Relaxed structures from a DFT study of Li on Ga's site in GaN (P63mc)

They can include metastable forms, forms that only their symmetry keeps from distorting, and reference structures, such as a clean host or a free molecule. Many lattices were held, and may come from another functional.

A supercell with the defect (35 Ga, 1 Li and 36 N atoms, charge -2), relaxed in r2SCAN:
72
Lattice="9.567 0 0 4.7835 8.2853 0 0 0 10.3854" pbc="T T T"
N 3.189 1.838 1.959
N 6.373 1.838 1.959
N 9.564 1.838 2.034
N 4.781 4.6 1.958
N 7.969 4.603 1.959
N 11.16 4.603 1.959
N 6.377 7.36 1.958
N 9.564 7.362 1.952
N 12.752 7.36 1.958
Ga 1.56 0.936 2.571
Ga 4.781 0.922 2.584
Ga 8.001 0.936 2.571
Ga 9.564 3.643 2.572
Ga 3.18 3.677 2.584
Ga 6.381 3.677 2.584
Ga 4.781 6.449 2.584
Ga 7.967 6.44 2.584
Ga 11.162 6.44 2.584
N 4.786 0.921 4.549
N 3.193 3.685 4.548
N 6.38 3.685 4.548
N 4.786 6.445 4.548
N 7.977 6.447 4.549
N 11.163 6.447 4.549
N 1.608 0.917 4.557
N 7.964 0.916 4.557
N 9.57 3.697 4.557
Ga 3.189 1.84 5.195
Ga 6.383 1.84 5.195
Ga 9.57 1.844 5.181
Ga 4.786 4.605 5.192
Ga 7.98 4.605 5.195
Ga 11.159 4.605 5.195
Ga 6.382 7.372 5.195
Ga 9.569 7.367 5.197
Ga 12.757 7.372 5.195
N 3.19 1.842 7.142
N 6.371 1.842 7.142
N 9.564 1.839 7.132
N 4.781 4.601 7.147
N 7.965 4.602 7.142
N 11.164 4.602 7.142
N 6.374 7.357 7.142
N 12.754 7.357 7.142
N 9.564 7.362 7.154
Ga 1.583 0.924 7.835
Ga 4.781 0.925 7.809
Ga 7.979 0.924 7.835
Ga 3.182 3.678 7.796
Ga 6.379 3.678 7.796
Ga 9.564 3.67 7.835
Ga 4.781 6.447 7.796
Ga 7.964 6.439 7.809
Ga 11.165 6.439 7.809
N 1.653 0.891 9.722
N 7.92 0.891 9.722
N 3.195 3.686 9.748
N 6.377 3.686 9.748
N 9.57 3.749 9.722
N 4.786 6.442 9.748
N 4.786 0.933 9.756
N 7.967 6.441 9.756
N 11.173 6.441 9.756
Ga 3.154 1.826 10.371
Ga 6.418 1.826 10.371
Li 9.569 1.844 10.38
Ga 4.786 4.605 10.38
Ga 8.009 4.582 10.372
Ga 11.13 4.581 10.372
Ga 6.377 7.408 10.371
Ga 9.57 7.367 10.368
Ga 12.762 7.408 10.371

A supercell with the defect (95 Ga, 1 Li and 96 N atoms, charge -2), relaxed in r2SCAN:
192
Lattice="12.756 0 0 6.378 11.047 0 0 0 15.5782" pbc="T T T"
Ga 6.379 1.841 0.002
Ga 4.777 4.6 0
Ga 7.981 4.599 0
Ga 6.379 7.375 0
Ga 9.568 7.366 0.002
Ga 15.945 7.366 0.002
N 3.194 1.841 1.959
N 6.377 1.842 1.964
N 9.56 1.841 1.959
N 12.755 1.84 2.038
N 4.784 4.603 1.961
N 7.971 4.603 1.961
N 11.158 4.607 1.96
N 14.353 4.607 1.959
N 6.377 7.364 1.961
N 9.565 7.364 1.963
N 12.755 7.364 1.957
N 15.944 7.364 1.963
N 7.974 10.121 1.959
N 11.161 10.126 1.957
N 14.349 10.126 1.957
N 17.535 10.121 1.959
Ga 1.562 0.939 2.565
Ga 4.775 0.924 2.589
Ga 7.978 0.923 2.589
Ga 11.191 0.938 2.565
Ga 12.755 3.646 2.565
Ga 3.179 3.677 2.585
Ga 6.377 3.682 2.593
Ga 9.575 3.677 2.585
Ga 4.782 6.444 2.592
Ga 7.972 6.444 2.592
Ga 11.161 6.435 2.589
Ga 14.349 6.436 2.589
Ga 6.377 9.216 2.585
Ga 9.559 9.21 2.588
Ga 12.755 9.205 2.587
Ga 15.95 9.21 2.589
N 1.608 0.914 4.56
N 4.787 0.921 4.554
N 7.97 0.921 4.554
N 11.149 0.914 4.56
N 3.191 3.684 4.553
N 6.379 3.684 4.555
N 9.566 3.684 4.553
N 12.757 3.698 4.561
N 4.785 6.445 4.555
N 7.973 6.445 4.555
N 11.161 6.448 4.554
N 14.352 6.448 4.554
N 6.378 9.206 4.553
N 9.57 9.204 4.554
N 12.756 9.207 4.551
N 15.943 9.204 4.554
Ga 3.187 1.839 5.186
Ga 6.378 1.841 5.188
Ga 9.57 1.839 5.186
Ga 12.757 1.842 5.153
Ga 4.782 4.603 5.189
Ga 7.976 4.603 5.189
Ga 11.166 4.603 5.186
Ga 14.347 4.603 5.186
Ga 6.379 7.369 5.188
Ga 9.569 7.366 5.188
Ga 12.756 7.365 5.187
Ga 15.944 7.366 5.188
Ga 7.974 10.132 5.186
Ga 11.161 10.128 5.187
Ga 14.351 10.127 5.187
Ga 17.539 10.132 5.186
N 3.192 1.842 7.148
N 6.377 1.841 7.148
N 9.563 1.842 7.148
N 12.755 1.84 7.132
N 4.784 4.603 7.148
N 7.97 4.603 7.148
N 11.158 4.605 7.148
N 14.352 4.605 7.148
N 6.377 7.363 7.148
N 9.566 7.364 7.148
N 12.755 7.365 7.148
N 15.945 7.364 7.148
N 7.973 10.123 7.148
N 11.162 10.125 7.148
N 14.349 10.125 7.148
N 17.538 10.122 7.148
Ga 1.59 0.923 7.78
Ga 4.782 0.921 7.79
Ga 7.973 0.92 7.79
Ga 11.165 0.922 7.78
Ga 3.188 3.682 7.787
Ga 6.377 3.682 7.79
Ga 9.567 3.682 7.787
Ga 12.755 3.677 7.78
Ga 4.783 6.444 7.79
Ga 7.972 6.444 7.79
Ga 11.161 6.442 7.79
Ga 14.35 6.442 7.79
Ga 6.377 9.206 7.787
Ga 9.566 9.206 7.79
Ga 12.755 9.205 7.792
Ga 15.945 9.206 7.79
N 1.595 0.921 9.734
N 4.786 0.92 9.743
N 7.972 0.92 9.743
N 11.163 0.921 9.734
N 3.192 3.684 9.739
N 6.379 3.683 9.745
N 9.567 3.683 9.739
N 12.757 3.682 9.734
N 4.785 6.445 9.745
N 7.974 6.445 9.745
N 11.163 6.446 9.743
N 14.351 6.446 9.743
N 6.379 9.205 9.739
N 9.569 9.206 9.743
N 12.757 9.206 9.748
N 15.944 9.206 9.743
Ga 3.186 1.841 10.39
Ga 6.379 1.84 10.393
Ga 9.572 1.841 10.39
Ga 12.757 1.841 10.399
Ga 4.782 4.602 10.392
Ga 7.976 4.602 10.392
Ga 11.165 4.6 10.39
Ga 14.349 4.6 10.39
Ga 6.379 7.368 10.392
Ga 9.57 7.366 10.393
Ga 12.757 7.363 10.394
Ga 15.945 7.366 10.393
Ga 7.972 10.131 10.39
Ga 11.161 10.128 10.394
Ga 14.353 10.128 10.394
Ga 17.542 10.131 10.39
N 3.191 1.844 12.33
N 6.377 1.84 12.343
N 9.564 1.843 12.33
N 12.755 1.84 12.333
N 4.785 4.603 12.343
N 7.971 4.603 12.343
N 11.157 4.602 12.33
N 14.354 4.602 12.33
N 6.378 7.363 12.343
N 9.567 7.364 12.343
N 12.756 7.362 12.346
N 15.944 7.364 12.343
N 7.97 10.123 12.33
N 11.16 10.126 12.346
N 14.351 10.126 12.346
N 17.54 10.122 12.33
Ga 1.586 0.925 13.032
Ga 4.774 0.925 12.996
Ga 7.98 0.925 12.996
Ga 11.168 0.924 13.032
Ga 3.182 3.678 12.989
Ga 6.378 3.681 12.989
Ga 9.574 3.677 12.989
Ga 12.756 3.672 13.032
Ga 4.782 6.444 12.989
Ga 7.973 6.444 12.989
Ga 11.161 6.432 12.996
Ga 14.35 6.432 12.996
Ga 6.377 9.214 12.988
Ga 9.557 9.21 12.996
Ga 12.755 9.205 12.992
Ga 15.953 9.21 12.996
N 1.661 0.884 14.916
N 4.798 0.927 14.945
N 7.959 0.926 14.945
N 11.096 0.883 14.916
N 3.195 3.686 14.939
N 6.379 3.687 14.943
N 9.563 3.685 14.939
N 12.758 3.758 14.916
N 4.788 6.443 14.943
N 7.97 6.443 14.943
N 11.15 6.453 14.945
N 14.363 6.453 14.945
N 6.378 9.202 14.939
N 9.569 9.192 14.945
N 12.756 9.206 14.944
N 15.943 9.192 14.945
Ga 3.152 1.827 15.567
Ga 9.605 1.825 15.567
Li 12.755 1.84 15.572
Ga 11.195 4.577 15.567
Ga 14.319 4.577 15.567
Ga 12.756 7.355 15.571
Ga 11.153 10.132 15.571
Ga 14.358 10.131 15.571
Ga 7.967 10.169 15.567
Ga 17.545 10.168 15.567

A supercell with the defect (35 Ga, 1 Li and 36 N atoms, charge -2), relaxed in HSE06 with r2SCAN's correction to the forces for the k-mesh:
72
Lattice="9.5511 0 0 4.7755 8.2715 0 0 0 10.3603" pbc="T T T"
N 9.548 7.35 1.949
N 3.184 1.835 1.955
N 6.362 1.835 1.955
N 9.548 1.836 2.04
N 4.773 4.593 1.954
N 7.955 4.595 1.956
N 11.141 4.595 1.956
N 6.366 7.348 1.955
N 12.73 7.348 1.955
Ga 1.558 0.935 2.566
Ga 4.773 0.92 2.577
Ga 7.988 0.935 2.566
Ga 9.549 3.638 2.566
Ga 3.175 3.671 2.577
Ga 6.371 3.671 2.577
Ga 4.773 6.438 2.577
Ga 7.954 6.43 2.577
Ga 11.143 6.43 2.577
N 1.606 0.915 4.549
N 4.778 0.919 4.539
N 7.95 0.915 4.549
N 3.187 3.679 4.538
N 6.369 3.679 4.538
N 9.554 3.692 4.549
N 4.778 6.434 4.538
N 7.964 6.437 4.539
N 11.144 6.437 4.539
Ga 3.183 1.836 5.182
Ga 6.372 1.836 5.182
Ga 9.553 1.84 5.166
Ga 4.778 4.597 5.179
Ga 7.966 4.597 5.182
Ga 11.141 4.597 5.182
Ga 6.372 7.359 5.182
Ga 9.553 7.355 5.183
Ga 12.735 7.359 5.182
N 3.186 1.84 7.124
N 6.36 1.84 7.125
N 9.548 1.836 7.115
N 4.773 4.593 7.131
N 7.95 4.595 7.125
N 11.146 4.595 7.124
N 6.363 7.344 7.124
N 9.548 7.35 7.137
N 12.733 7.344 7.124
Ga 1.581 0.922 7.814
Ga 4.773 0.924 7.79
Ga 7.966 0.922 7.814
Ga 3.177 3.672 7.777
Ga 6.369 3.672 7.777
Ga 9.549 3.664 7.814
Ga 4.773 6.436 7.777
Ga 7.951 6.428 7.789
Ga 11.146 6.428 7.79
N 1.656 0.886 9.696
N 4.778 0.931 9.733
N 7.901 0.886 9.696
N 3.19 3.681 9.725
N 6.366 3.681 9.725
N 9.554 3.749 9.696
N 4.778 6.431 9.725
N 7.954 6.431 9.733
N 11.154 6.431 9.733
Ga 3.149 1.822 10.345
Ga 6.407 1.822 10.345
Ga 7.996 4.574 10.345
Ga 11.111 4.574 10.345
Ga 6.366 7.396 10.345
Ga 9.553 7.355 10.342
Ga 12.74 7.396 10.345
Li 9.554 1.841 10.354
Ga 4.778 4.597 10.354

A supercell with the defect (35 Ga, 1 Li and 36 N atoms, charge -2), relaxed in PBEsol with r2SCAN's correction to the forces for the k-mesh:
72
Lattice="9.5416 0 0 4.7708 8.2633 0 0 0 10.3637" pbc="T T T"
N 9.539 7.342 1.948
N 3.18 1.833 1.954
N 6.356 1.833 1.954
N 9.538 1.833 2.027
N 4.768 4.588 1.953
N 7.948 4.59 1.954
N 11.129 4.59 1.954
N 6.36 7.341 1.954
N 12.717 7.341 1.954
Ga 1.556 0.934 2.568
Ga 4.768 0.919 2.579
Ga 7.98 0.934 2.568
Ga 9.539 3.634 2.568
Ga 3.172 3.667 2.579
Ga 6.364 3.667 2.579
Ga 4.768 6.432 2.579
Ga 7.945 6.423 2.579
Ga 11.132 6.423 2.579
N 1.605 0.914 4.548
N 4.774 0.919 4.538
N 7.943 0.914 4.548
N 3.185 3.676 4.538
N 6.363 3.676 4.538
N 9.545 3.688 4.548
N 4.774 6.428 4.538
N 7.956 6.431 4.538
N 11.133 6.431 4.539
Ga 3.181 1.835 5.185
Ga 6.366 1.835 5.185
Ga 9.544 1.839 5.169
Ga 4.774 4.593 5.182
Ga 7.958 4.593 5.185
Ga 11.13 4.593 5.185
Ga 9.544 7.348 5.187
Ga 6.366 7.352 5.185
Ga 12.723 7.352 5.185
N 3.182 1.837 7.126
N 6.354 1.837 7.126
N 9.539 1.833 7.115
N 4.768 4.588 7.133
N 7.943 4.59 7.126
N 11.134 4.59 7.126
N 6.357 7.337 7.126
N 9.539 7.342 7.138
N 12.72 7.337 7.126
Ga 1.579 0.921 7.817
Ga 4.768 0.922 7.794
Ga 7.957 0.921 7.818
Ga 3.174 3.668 7.781
Ga 6.362 3.668 7.781
Ga 9.539 3.66 7.818
Ga 4.768 6.429 7.781
Ga 7.943 6.421 7.794
Ga 11.135 6.421 7.794
N 1.646 0.891 9.701
N 4.774 0.931 9.736
N 7.902 0.89 9.701
N 3.187 3.677 9.728
N 6.361 3.677 9.728
N 9.545 3.736 9.701
N 4.774 6.426 9.728
N 7.945 6.424 9.736
N 11.144 6.424 9.736
Ga 3.145 1.821 10.35
Ga 6.402 1.821 10.35
Ga 7.989 4.569 10.35
Ga 11.1 4.569 10.35
Ga 9.544 7.348 10.346
Ga 6.36 7.39 10.35
Ga 12.728 7.39 10.35
Li 9.544 1.838 10.359
Ga 4.774 4.593 10.359
